Relaxed structures: Sr2Se3

In Sr2Se3, every Se atom was replaced by S or Te. Each began in the structure of Sr2Se3, and the atoms and the lattice relaxed within its symmetry.

Sr2Se3 (P-1), relaxed in HSE06 (our DFT code):
{"group": "P-1", "cell": {"a": 4.686, "b": 5.312, "c": 6.371, "alpha": 86.0, "beta": 79.81, "gamma": 74.75}, "sites": [["Se", "1a", 0, 0, 0], ["Se", "2i", 0.2827, 0.3039, 0.7304], ["Sr", "2i", 0.3414, 0.2837, 0.2388]]}

Sr2Se3 (P-1), relaxed in AM05 (VASP):
{"group": "P-1", "cell": {"a": 4.658, "b": 5.286, "c": 6.34, "alpha": 85.59, "beta": 79.27, "gamma": 74.59}, "sites": [["Se", "1a", 0, 0, 0], ["Se", "2i", 0.2877, 0.306, 0.7291], ["Sr", "2i", 0.3395, 0.2822, 0.2379]]}

Sr2Se3 (P-1), relaxed in r2SCAN+D3(BJ) (VASP):
{"group": "P-1", "cell": {"a": 4.647, "b": 5.297, "c": 6.358, "alpha": 85.73, "beta": 79.26, "gamma": 74.7}, "sites": [["Se", "1a", 0, 0, 0], ["Se", "2i", 0.289, 0.3058, 0.7271], ["Sr", "2i", 0.3387, 0.2828, 0.2387]]}

Sr2Se3 (P-1), relaxed in HISS (our DFT code):
{"group": "P-1", "cell": {"a": 4.672, "b": 5.302, "c": 6.357, "alpha": 86.14, "beta": 79.9, "gamma": 74.85}, "sites": [["Se", "1a", 0, 0, 0], ["Se", "2i", 0.2812, 0.3034, 0.7313], ["Sr", "2i", 0.3419, 0.284, 0.2397]]}

Sr2Se3 (P-1), relaxed in optB88-vdW (CP2K):
{"group": "P-1", "cell": {"a": 4.678, "b": 5.356, "c": 6.447, "alpha": 85.57, "beta": 78.82, "gamma": 74.51}, "sites": [["Se", "1a", 0, 0, 0], ["Se", "2i", 0.2953, 0.3091, 0.7237], ["Sr", "2i", 0.334, 0.2813, 0.2398]]}

Sr2S3 (P-1), unstable to distortion according to a learned potential, relaxed in HSE06 (our DFT code):
{"group": "P-1", "cell": {"a": 4.47, "b": 5.002, "c": 6.106, "alpha": 85.98, "beta": 80.31, "gamma": 75.92}, "sites": [["S", "1a", 0, 0, 0], ["S", "2i", 0.2694, 0.2938, 0.7356], ["Sr", "2i", 0.343, 0.2862, 0.2411]]}

Sr2S3 (P-1), unstable to distortion according to a learned potential, relaxed in PBEsol (our DFT code):
{"group": "P-1", "cell": {"a": 4.411, "b": 4.955, "c": 6.052, "alpha": 85.73, "beta": 79.83, "gamma": 75.83}, "sites": [["S", "1a", 0, 0, 0], ["S", "2i", 0.2743, 0.2965, 0.7343], ["Sr", "2i", 0.3419, 0.2851, 0.2411]]}

Sr2S3 (P-1), unstable to distortion according to a learned potential, relaxed in r2SCAN (our DFT code):
{"group": "P-1", "cell": {"a": 4.469, "b": 5.018, "c": 6.129, "alpha": 85.96, "beta": 80.15, "gamma": 75.88}, "sites": [["S", "1a", 0, 0, 0], ["S", "2i", 0.2722, 0.2955, 0.7334], ["Sr", "2i", 0.3427, 0.2855, 0.2407]]}

Sr2S3 (P-1), unstable to distortion according to a learned potential, relaxed in AM05 (VASP):
{"group": "P-1", "cell": {"a": 4.439, "b": 4.983, "c": 6.076, "alpha": 85.9, "beta": 80.03, "gamma": 75.91}, "sites": [["S", "1a", 0, 0, 0], ["S", "2i", 0.2712, 0.2951, 0.7355], ["Sr", "2i", 0.3435, 0.285, 0.2408]]}

Sr2S3 (P-1), unstable to distortion according to a learned potential, relaxed in HISS (our DFT code):
{"group": "P-1", "cell": {"a": 4.456, "b": 4.99, "c": 6.089, "alpha": 86.03, "beta": 80.32, "gamma": 75.97}, "sites": [["S", "1a", 0, 0, 0], ["S", "2i", 0.2685, 0.2934, 0.7364], ["Sr", "2i", 0.3432, 0.2865, 0.2417]]}

Sr2S3 (P-1), unstable to distortion according to a learned potential, relaxed in optB88-vdW (CP2K):
{"group": "P-1", "cell": {"a": 4.486, "b": 5.021, "c": 6.174, "alpha": 85.57, "beta": 79.89, "gamma": 75.57}, "sites": [["S", "1a", 0, 0, 0], ["S", "2i", 0.2791, 0.2992, 0.7297], ["Sr", "2i", 0.3378, 0.2858, 0.2416]]}

Sr2Te3 (P-1), relaxed in PBEsol (our DFT code):
{"group": "P-1", "cell": {"a": 4.909, "b": 5.846, "c": 6.749, "alpha": 85.06, "beta": 75.67, "gamma": 73.28}, "sites": [["Sr", "2i", 0.3221, 0.275, 0.2363], ["Te", "1a", 0, 0, 0], ["Te", "2i", 0.3262, 0.3187, 0.7164]]}

Sr2Te3 (P-1), relaxed in r2SCAN (our DFT code):
{"group": "P-1", "cell": {"a": 4.989, "b": 5.922, "c": 6.845, "alpha": 86.69, "beta": 78.09, "gamma": 74.0}, "sites": [["Sr", "2i", 0.3376, 0.2772, 0.2359], ["Te", "1a", 0, 0, 0], ["Te", "2i", 0.3026, 0.3164, 0.7226]]}

Sr2Te3 (P-1), relaxed in AM05 (VASP):
{"group": "P-1", "cell": {"a": 4.97, "b": 5.847, "c": 6.781, "alpha": 85.48, "beta": 77.07, "gamma": 73.43}, "sites": [["Sr", "2i", 0.3317, 0.2758, 0.2345], ["Te", "1a", 0, 0, 0], ["Te", "2i", 0.3126, 0.3187, 0.7202]]}

Sr2Te3 (P-1), relaxed in r2SCAN+D3(BJ) (VASP):
{"group": "P-1", "cell": {"a": 4.949, "b": 5.89, "c": 6.812, "alpha": 86.26, "beta": 77.29, "gamma": 73.81}, "sites": [["Sr", "2i", 0.332, 0.277, 0.2366], ["Te", "1a", 0, 0, 0], ["Te", "2i", 0.3109, 0.3164, 0.7203]]}

Sr2Te3 (P-1), relaxed in HISS (our DFT code):
{"group": "P-1", "cell": {"a": 4.983, "b": 5.884, "c": 6.823, "alpha": 86.81, "beta": 78.58, "gamma": 74.12}, "sites": [["Sr", "2i", 0.34, 0.2784, 0.2372], ["Te", "1a", 0, 0, 0], ["Te", "2i", 0.2964, 0.3153, 0.7254]]}

Sr2Te3 (P-1), relaxed in optB88-vdW (CP2K):
{"group": "P-1", "cell": {"a": 4.92, "b": 5.974, "c": 6.855, "alpha": 87.21, "beta": 77.35, "gamma": 73.81}, "sites": [["Sr", "2i", 0.3314, 0.2767, 0.2379], ["Te", "1a", 0, 0, 0], ["Te", "2i", 0.3132, 0.3195, 0.7178]]}

Sr2Te3 (P-1), held on the lattice of Sr2Se3, relaxed in HSE06 (our DFT code):
{"group": "P-1", "cell": {"a": 4.686, "b": 5.312, "c": 6.371, "alpha": 86.0, "beta": 79.82, "gamma": 74.75}, "sites": [["Sr", "2i", 0.3283, 0.289, 0.2293], ["Te", "1a", 0, 0, 0], ["Te", "2i", 0.3191, 0.3125, 0.7074]]}

Sr2Te3 (P-1), held on the lattice of Sr2Se3, relaxed in PBEsol (our DFT code):
{"group": "P-1", "cell": {"a": 4.623, "b": 5.259, "c": 6.312, "alpha": 85.24, "beta": 78.76, "gamma": 74.48}, "sites": [["Sr", "2i", 0.314, 0.2963, 0.2257], ["Te", "1a", 0, 0, 0], ["Te", "2i", 0.341, 0.3071, 0.6994]]}

Sr2Te3 (P-1), held on the lattice of Sr2Se3, relaxed in r2SCAN (our DFT code):
{"group": "P-1", "cell": {"a": 4.674, "b": 5.331, "c": 6.386, "alpha": 86.03, "beta": 79.55, "gamma": 74.79}, "sites": [["Sr", "2i", 0.3265, 0.29, 0.2287], ["Te", "1a", 0, 0, 0], ["Te", "2i", 0.3227, 0.3112, 0.7056]]}

Sr2Te3 (P-1), held on the lattice of Sr2Se3, relaxed in AM05 (VASP):
{"group": "P-1", "cell": {"a": 4.657, "b": 5.286, "c": 6.339, "alpha": 85.59, "beta": 79.27, "gamma": 74.59}, "sites": [["Sr", "2i", 0.3213, 0.292, 0.2269], ["Te", "1a", 0, 0, 0], ["Te", "2i", 0.3309, 0.3108, 0.7032]]}

Sr2Te3 (P-1), held on the lattice of Sr2Se3, relaxed in HISS (our DFT code):
{"group": "P-1", "cell": {"a": 4.671, "b": 5.301, "c": 6.356, "alpha": 86.11, "beta": 79.87, "gamma": 74.84}, "sites": [["Sr", "2i", 0.3302, 0.2876, 0.2305], ["Te", "1a", 0, 0, 0], ["Te", "2i", 0.3157, 0.313, 0.709]]}

Sr2Te3 (P-1), held on the lattice of Sr2Se3, relaxed in optB88-vdW (CP2K):
{"group": "P-1", "cell": {"a": 4.679, "b": 5.357, "c": 6.447, "alpha": 85.57, "beta": 78.82, "gamma": 74.51}, "sites": [["Sr", "2i", 0.3218, 0.2845, 0.2308], ["Te", "1a", 0, 0, 0], ["Te", "2i", 0.3304, 0.3169, 0.7022]]}
